Trigonal NiWTe from first principles

This crystal was built from NiSbTe (P3m1) by replacing Sb by W.

Method
Our DFT code relaxed the cell in rVV10, with our DFT code's soft PAW datasets, plane waves to 420 eV, Gaussian smearing of 0.1 eV. That geometry also served for the hybrid HSE06 (our DFT code) and r2SCAN+SOC (VASP).

Computing times, on virtual CPUs of a shared AMD EPYC server
Method | k-points | One run
rVV10 (our DFT code) | 10×10×7 | 19 s on 1 CPU
r2SCAN+rVV10 (our DFT code) | 10×10×7 | 19 s on 1 CPU
r2SCAN+SOC (VASP) | 10×10×7 | not given
HSE06 (our DFT code) | 8×8×6 | 39 s on 2 CPUs
RPA@r2SCAN (VASP) | n/a | not given
PBEsol+DMFT (w2dynamics) | 18×18×8 | not given
One run is the wall time to compute the 3-atom cell from scratch, at fixed geometry with those k-points, plus any analysis of its bands, orbitals and charges, which differs between methods. The RPA's time for a cell covers about twenty starts of its program, on the primitive cell and several k-meshes, which count as one run. DMFT's k-points and times are for primitive cells, which can have fewer atoms, and one run covers its bands and all the iterations of its loop.

The cell's proportions changed by 42% as it relaxed. A machine-learned potential finds that this structure, once disturbed, distorts and gains at least 198 meV per atom. The properties listed below are for a state with no moment on Ni. HSE06 tends to make a metal's bands too wide and its moments too large, so a GGA is often nearer to measurement. The density of states is a broadened average over interpolated bands, and can be 20% or more from the value at the Fermi level itself. The geometry comes from the rVV10 functional, which tends to make lattice constants too large, by up to about 3%.

Properties
Formation energy (eV/atom): rVV10 gives 0.669
Volume per atom (Å³): rVV10 gives 18.05
Bulk modulus (GPa): rVV10 gives 86
Density of states at E_F (states/eV per atom): rVV10 gives 0.92, HSE06 gives 0.45, r2SCAN+SOC gives 0.84

It has no band gap in rVV10, and the states at the Fermi level are mainly W d and Ni d. It has none in HSE06 either. r2SCAN+rVV10 in our DFT code disagrees on the bulk modulus, giving 124 GPa. LDA in the program Quantum ESPRESSO disagrees on the volume per atom, giving 16.47 Å³. Dynamical mean-field theory (PBEsol+DMFT in w2dynamics; U = 8.5 eV and J = 0.93 eV on Ni d; a static U of 2 eV on Te p) describes the paramagnet at 600 K. Such results depend on U and J, and some true Mott insulators stay metals. The paramagnet is a Fermi liquid. It has a mass enhancement of 1.2 and no large unscreened d moment.

Stability
At 0 K, rVV10 finds no imaginary vibration at the zone centre, though local-orbital optB88-vdW in the program SIESTA finds almost no stiffness against one strain. In rVV10 it is unstable against its elements. The RPA's numerical error is about 5 meV per atom in a crystal with a clear gap and 15 in one without, or at times three times that, so it doesn't resolve smaller differences. Its formation energies count from magnetic elements whose own energies can be 0.1 to 0.2 eV per atom off. In RPA@r2SCAN (VASP), at the rVV10 geometry and so with some strain energy, this crystal's formation energy from the elements is 0.637 eV/atom.

Structure
data_NiWTe
_symmetry_space_group_name_H-M 'P3m1'
_symmetry_Int_Tables_number 156
_cell_length_a 3.201
_cell_length_b 3.201
_cell_length_c 6.101
_cell_angle_alpha 90
_cell_angle_beta 90
_cell_angle_gamma 120
loop_
_atom_site_label
_atom_site_fract_x
_atom_site_fract_y
_atom_site_fract_z
Ni1 0 0 0.0236
W1 0.3333 0.6667 0.319
Te1 0.6667 0.3333 0.6645